Relaxed structures: SnPtS2Se2

In SnPtS2Se2, every Pt atom was replaced by Ti or W. Each began in the structure of SnPtS2Se2, and the atoms and the lattice relaxed within its symmetry.

SnPtS2Se2 (P3m1), relaxed in rVV10 (our DFT code):
{"group": "P3m1", "cell": {"a": 3.778, "c": 11.047}, "sites": [["Pt", "1a", 0, 0, 0.5029], ["S", "1c", "2/3", "1/3", 0.1412], ["S", "1c", "2/3", "1/3", 0.6109], ["Se", "1b", "1/3", "2/3", 0.3839], ["Se", "1b", "1/3", "2/3", 0.8562], ["Sn", "1a", 0, 0, 0.0048]]}

SnPtS2Se2 (P3m1), relaxed in r2SCAN+rVV10 (VASP):
{"group": "P3m1", "cell": {"a": 3.685, "c": 11.417}, "sites": [["Pt", "1a", 0, 0, 0.504], ["S", "1c", "2/3", "1/3", 0.1327], ["S", "1c", "2/3", "1/3", 0.6075], ["Se", "1b", "1/3", "2/3", 0.3898], ["Se", "1b", "1/3", "2/3", 0.8625], ["Sn", "1a", 0, 0, 0.0035]]}

SnTiS2Se2 (P3m1), relaxed in rVV10 (our DFT code):
{"group": "P3m1", "cell": {"a": 3.685, "c": 11.914}, "sites": [["S", "1c", "2/3", "1/3", 0.1326], ["S", "1c", "2/3", "1/3", 0.6135], ["Se", "1b", "1/3", "2/3", 0.3765], ["Se", "1b", "1/3", "2/3", 0.8643], ["Sn", "1a", 0, 0, 0.0051], ["Ti", "1a", 0, 0, 0.508]]}

SnWS2Se2 (P3m1), unstable to distortion according to a learned potential, relaxed in rVV10 (our DFT code):
{"group": "P3m1", "cell": {"a": 3.614, "c": 12.01}, "sites": [["S", "1c", "2/3", "1/3", 0.1329], ["S", "1c", "2/3", "1/3", 0.6199], ["Se", "1b", "1/3", "2/3", 0.3734], ["Se", "1b", "1/3", "2/3", 0.8626], ["Sn", "1a", 0, 0, 0.0041], ["W", "1a", 0, 0, 0.507]]}

SnWS2Se2 (P3m1), unstable to distortion according to a learned potential, relaxed in r2SCAN+rVV10 (VASP):
{"group": "P3m1", "cell": {"a": 3.541, "c": 12.115}, "sites": [["S", "1c", "2/3", "1/3", 0.1281], ["S", "1c", "2/3", "1/3", 0.6189], ["Se", "1b", "1/3", "2/3", 0.3771], ["Se", "1b", "1/3", "2/3", 0.8657], ["Sn", "1a", 0, 0, 0.0028], ["W", "1a", 0, 0, 0.5075]]}
